Relaxed structures: Fe2CoNiB2

Films of Fe2CoNiB2 with (110) faces were cut to different thicknesses. Each has the bulk's composition, and bare surfaces. Indices refer to the conventional cell of the ordered crystal (Fmm2). The in-plane lattice was held at the bulk's, and all atoms relaxed.

Fe2CoNiB2 (Fmm2), spin-polarized, relaxed in PBEsol:
{"group": "Fmm2", "cell": {"a": 4.148, "b": 6.93, "c": 7.131}, "sites": [["B", "8b", 0.25, 0.25, 0.2508], ["Co", "4a", 0, 0, 0.3332], ["Fe", "8c", 0, 0.1667, 0.0007], ["Ni", "4a", 0, 0, 0.6639]]}

The (110) surface of Fe2CoNiB2 (Fmm2), 3.6 Å film, spin-polarized, relaxed in PBEsol:
12
Lattice="4.0386 0 0 0 7.1306 0 0 0 15.9666" pbc="T T F"
Fe 2.067 3.546 6.741
Ni 1.072 5.877 7.024
Co 1.11 1.266 7.092
B 3.131 1.875 7.233
B 3.11 5.26 7.207
Fe 3.095 0.003 7.997
Fe 0.101 3.569 7.97
B 0.065 5.44 8.734
B 0.086 1.694 8.759
Ni 2.124 2.312 8.943
Co 2.086 4.831 8.875
Fe 1.129 7.111 9.225

The (110) surface of Fe2CoNiB2 (Fmm2), 5.3 Å film, spin-polarized, relaxed in PBEsol:
18
Lattice="4.0386 0 0 0 7.1306 0 0 0 17.7464" pbc="T T F"
Fe 2.104 3.558 6.568
Ni 1.08 5.909 7.137
Co 1.081 1.218 7.165
B 3.139 1.816 7.173
B 3.14 5.312 7.193
Fe 0.11 3.563 7.69
Fe 3.103 0.001 8.122
B 0.111 1.761 8.873
Ni 2.131 2.407 8.873
Co 2.131 4.75 8.873
B 0.111 5.372 8.873
Fe 1.159 0.001 9.625
Fe 0.112 3.563 10.056
Co 3.181 1.218 10.582
B 1.123 1.816 10.573
B 1.121 5.312 10.554
Ni 3.182 5.909 10.609
Fe 2.157 3.558 11.179

The (110) surface of Fe2CoNiB2 (Fmm2), 7.1 Å film, spin-polarized, relaxed in PBEsol:
24
Lattice="4.0386 0 0 0 7.1306 0 0 0 19.5261" pbc="T T F"
Fe 2.075 3.554 6.598
Ni 1.089 5.893 7.124
Co 1.096 1.242 7.167
B 3.118 1.841 7.192
B 3.123 5.284 7.194
Fe 0.1 3.559 7.714
Fe 3.114 7.124 8.053
B 0.089 1.785 8.849
B 0.098 5.339 8.83
Co 2.101 4.742 8.922
Ni 2.109 2.416 8.956
Fe 1.153 0.003 9.406
Fe 0.136 3.568 10.12
Co 3.226 1.177 10.604
Ni 3.218 5.981 10.57
B 1.19 1.774 10.696
B 1.2 5.35 10.677
Fe 2.213 3.559 11.474
Fe 1.188 7.125 11.813
B 2.204 1.719 12.332
B 2.209 5.406 12.334
Ni 0.199 2.328 12.403
Co 0.192 4.808 12.36
Fe 3.252 7.12 12.928
